Relaxed structures: NbPd3

In NbPd3, one Nb atom in 9 was replaced by Ca or Re. All runs used one cell of 36 atoms, in which the atoms and the lattice relaxed.

NbPd3 (I4/mmm), relaxed in SOGGA11 (VASP):
{"group": "I4/mmm", "cell": {"a": 3.92, "c": 8.04}, "sites": [["Nb", "2a", 0, 0, 0], ["Pd", "2b", 0, 0, 0.5], ["Pd", "4d", 0, 0.5, 0.25]]}

Ca substituting for Nb in NbPd3 (I4/mmm), 1 in 9, relaxed in r2SCAN (our DFT code):
{"group": "I4/mmm", "cell": {"a": 11.772, "c": 8.032}, "sites": [["Ca", "2a", 0, 0, 0], ["Nb", "8h", 0.1675, 0.1675, 0.5], ["Nb", "8i", 0, 0.3317, 0], ["Pd", "2b", 0, 0, 0.5], ["Pd", "4d", 0, 0.5, 0.25], ["Pd", "8h", 0.1708, 0.1708, 0], ["Pd", "8j", 0, 0.338, 0.5], ["Pd", "16k", 0.1665, 0.3335, 0.25], ["Pd", "16n", 0, 0.1703, 0.2596]]}

Ca substituting for Nb in NbPd3 (I4/mmm), 1 in 9, relaxed in PBEsol (our DFT code):
{"group": "I4/mmm", "cell": {"a": 11.697, "c": 7.969}, "sites": [["Ca", "2a", 0, 0, 0], ["Nb", "8h", 0.1674, 0.1674, 0.5], ["Nb", "8i", 0, 0.3316, 0], ["Pd", "2b", 0, 0, 0.5], ["Pd", "4d", 0, 0.5, 0.25], ["Pd", "8h", 0.1706, 0.1706, 0], ["Pd", "8j", 0, 0.3375, 0.5], ["Pd", "16k", 0.1665, 0.3335, 0.25], ["Pd", "16n", 0, 0.1701, 0.259]]}

Ca substituting for Nb in NbPd3 (I4/mmm), 1 in 9, relaxed in SOGGA11 (VASP):
{"group": "I4/mmm", "cell": {"a": 11.849, "c": 8.059}, "sites": [["Ca", "2a", 0, 0, 0], ["Nb", "8h", 0.1675, 0.1675, 0.5], ["Nb", "8i", 0, 0.3316, 0], ["Pd", "2b", 0, 0, 0.5], ["Pd", "4d", 0, 0.5, 0.25], ["Pd", "8h", 0.1729, 0.1729, 0], ["Pd", "8j", 0, 0.3397, 0.5], ["Pd", "16k", 0.1663, 0.3337, 0.25], ["Pd", "16n", 0, 0.1713, 0.2627]]}

Ca substituting for Nb in NbPd3 (I4/mmm), 1 in 9, relaxed in HSE06 (our DFT code):
{"group": "I4/mmm", "cell": {"a": 11.731, "c": 8.026}, "sites": [["Ca", "2a", 0, 0, 0], ["Nb", "8h", 0.1676, 0.1676, 0.5], ["Nb", "8i", 0, 0.3321, 0], ["Pd", "2b", 0, 0, 0.5], ["Pd", "4d", 0, 0.5, 0.25], ["Pd", "8h", 0.1712, 0.1712, 0], ["Pd", "8j", 0, 0.3384, 0.5], ["Pd", "16k", 0.1664, 0.3336, 0.25], ["Pd", "16n", 0, 0.1705, 0.2602]]}

Re substituting for Nb in NbPd3 (I4/mmm), 1 in 9, relaxed in r2SCAN (our DFT code):
{"group": "I4/mmm", "cell": {"a": 11.679, "c": 8.016}, "sites": [["Nb", "8h", 0.167, 0.167, 0.5], ["Nb", "8i", 0, 0.334, 0], ["Pd", "2b", 0, 0, 0.5], ["Pd", "4d", 0, 0.5, 0.25], ["Pd", "8h", 0.166, 0.166, 0], ["Pd", "8j", 0, 0.3316, 0.5], ["Pd", "16k", 0.1664, 0.3336, 0.25], ["Pd", "16n", 0, 0.1648, 0.2483], ["Re", "2a", 0, 0, 0]]}

Re substituting for Nb in NbPd3 (I4/mmm), 1 in 9, relaxed in PBEsol (our DFT code):
{"group": "I4/mmm", "cell": {"a": 11.612, "c": 7.954}, "sites": [["Nb", "8h", 0.167, 0.167, 0.5], ["Nb", "8i", 0, 0.334, 0], ["Pd", "2b", 0, 0, 0.5], ["Pd", "4d", 0, 0.5, 0.25], ["Pd", "8h", 0.166, 0.166, 0], ["Pd", "8j", 0, 0.3317, 0.5], ["Pd", "16k", 0.1665, 0.3335, 0.25], ["Pd", "16n", 0, 0.1649, 0.2483], ["Re", "2a", 0, 0, 0]]}

Re substituting for Nb in NbPd3 (I4/mmm), 1 in 9, relaxed in SOGGA11 (VASP):
{"group": "I4/mmm", "cell": {"a": 11.738, "c": 8.031}, "sites": [["Nb", "8h", 0.1673, 0.1673, 0.5], ["Nb", "8i", 0, 0.3343, 0], ["Pd", "2b", 0, 0, 0.5], ["Pd", "4d", 0, 0.5, 0.25], ["Pd", "8h", 0.1664, 0.1664, 0], ["Pd", "8j", 0, 0.3313, 0.5], ["Pd", "16k", 0.1664, 0.3336, 0.25], ["Pd", "16n", 0, 0.1648, 0.2484], ["Re", "2a", 0, 0, 0]]}

Re substituting for Nb in NbPd3 (I4/mmm), 1 in 9, relaxed in HSE06 (our DFT code):
{"group": "I4/mmm", "cell": {"a": 11.634, "c": 8.0}, "sites": [["Nb", "8h", 0.1672, 0.1672, 0.5], ["Nb", "8i", 0, 0.3338, 0], ["Pd", "2b", 0, 0, 0.5], ["Pd", "4d", 0, 0.5, 0.25], ["Pd", "8h", 0.1665, 0.1665, 0], ["Pd", "8j", 0, 0.3317, 0.5], ["Pd", "16k", 0.1663, 0.3337, 0.25], ["Pd", "16n", 0, 0.1647, 0.2485], ["Re", "2a", 0, 0, 0]]}
